RuPt5Pd4 (P4/mmm)

The starting structure is a calculated one from the Alexandria database (agm006111435).

Our DFT code relaxed the cell in r2SCAN, with our DFT code's soft PAW datasets, plane waves to 500 eV, Gaussian smearing of 0.1 eV. That geometry also served for the hybrid HSE06 (our DFT code). A copy was also relaxed with PBEsol (our DFT code) and the machine-learned potential PET-OMAD-S.

Computing times, on virtual CPUs of a shared AMD EPYC server
Method | k-points | One run
r2SCAN (our DFT code) | 12×12×2 | 87 s on 2 CPUs
r2SCAN (VASP) | 12×12×2 | not given
PBEsol (our DFT code) | 12×12×2 | 72 s on 1 CPU
HSE06 (our DFT code) | 11×11×2 | 65 s on 8 CPUs
PET-OMAD-S | n/a | under 1 s on 1 CPU
One run is the wall time to compute the 10-atom cell from scratch, at fixed geometry with those k-points, plus any analysis of its bands, orbitals and charges, which differs between methods.

HSE06 tends to make a metal's bands too wide and its moments too large, so a GGA is often nearer to measurement. The density of states is a broadened average over interpolated bands, and can be 20% or more from the value at the Fermi level itself.

data_RuPt5Pd4
_symmetry_space_group_name_H-M 'P4/mmm'
_symmetry_Int_Tables_number 123
_cell_length_a 2.754
_cell_length_b 2.754
_cell_length_c 19.672
_cell_angle_alpha 90
_cell_angle_beta 90
_cell_angle_gamma 90
loop_
_atom_site_label
_atom_site_fract_x
_atom_site_fract_y
_atom_site_fract_z
Ru1 0 0 0
Pd1 0 0 0.1972
Pd2 0 0 0.3997
Pt1 0.5 0.5 0.5
Pt2 0.5 0.5 0.0943
Pt3 0.5 0.5 0.299

Property | r2SCAN | HSE06 | PBEsol | PET-OMAD-S
Formation energy (eV/atom) | −0.035 | n/a | −0.032 | −0.037
Volume per atom (Å³) | 14.92 | n/a | 14.63 | 14.59
Bulk modulus (GPa) | n/a | n/a | 258 | 244
Density of states at E_F (states/eV per atom) | 1.50 | 1.14 | 1.58 | n/a
Shear modulus (GPa) | n/a | n/a | 86 | 76
Debye temperature from elasticity (K) | n/a | n/a | 308 | 289
Highest phonon at Γ (cm⁻¹) | n/a | n/a | 225 | 225

It has no band gap in r2SCAN, and the states at the Fermi level are mainly Pt d and Pd d. It has none in HSE06 either.

At 0 K, PBEsol finds no imaginary vibration at the zone centre.